Relaxed structures: Li2MnCoAs2

Films of Li2MnCoAs2 with (001) faces were cut to different thicknesses. Each has the bulk's composition, and bare surfaces. The in-plane lattice was held at the bulk's, and all atoms relaxed.

The (001) surface of Li2MnCoAs2 (P-4m2), 6.2 Å film, spin-polarized, relaxed in PBE (VASP) (doubtful):
6
Lattice="3.8077 0 0 0 3.8077 0 0 0 17.1729" pbc="T T F"
Li 1.904 0 6.605
As 0 1.904 7.125
Mn 0 0 8.586
Co 1.904 1.904 8.586
As 1.904 0 10.048
Li 0 1.904 10.568

The (001) surface of Li2MnCoAs2 (P-4m2), 12.5 Å film, spin-polarized, relaxed in PBE (VASP) (doubtful):
12
Lattice="3.8077 0 0 0 3.8077 0 0 0 23.4005" pbc="T T F"
Li 1.904 0 6.609
As 0 1.904 7.13
Mn 0 0 8.593
Co 1.904 1.904 8.592
As 1.904 0 10.036
Li 0 1.904 10.673
Li 1.904 0 12.728
As 0 1.904 13.365
Mn 0 0 14.807
Co 1.904 1.904 14.809
As 1.904 0 16.271
Li 0 1.904 16.792

The (001) surface of Li2MnCoAs2 (P-4m2), 18.7 Å film, spin-polarized, relaxed in PBE (VASP) (doubtful):
18
Lattice="3.8077 0 0 0 3.8077 0 0 0 29.6282" pbc="T T F"
Li 1.904 0 6.611
As 0 1.904 7.132
Mn 0 0 8.595
Co 1.904 1.904 8.593
As 1.904 0 10.037
Li 0 1.904 10.677
Li 1.904 0 12.732
As 0 1.904 13.368
Mn 0 0 14.814
Co 1.904 1.904 14.814
As 1.904 0 16.26
Li 0 1.904 16.896
Li 1.904 0 18.951
As 0 1.904 19.591
Mn 0 0 21.033
Co 1.904 1.904 21.035
As 1.904 0 22.496
Li 0 1.904 23.017
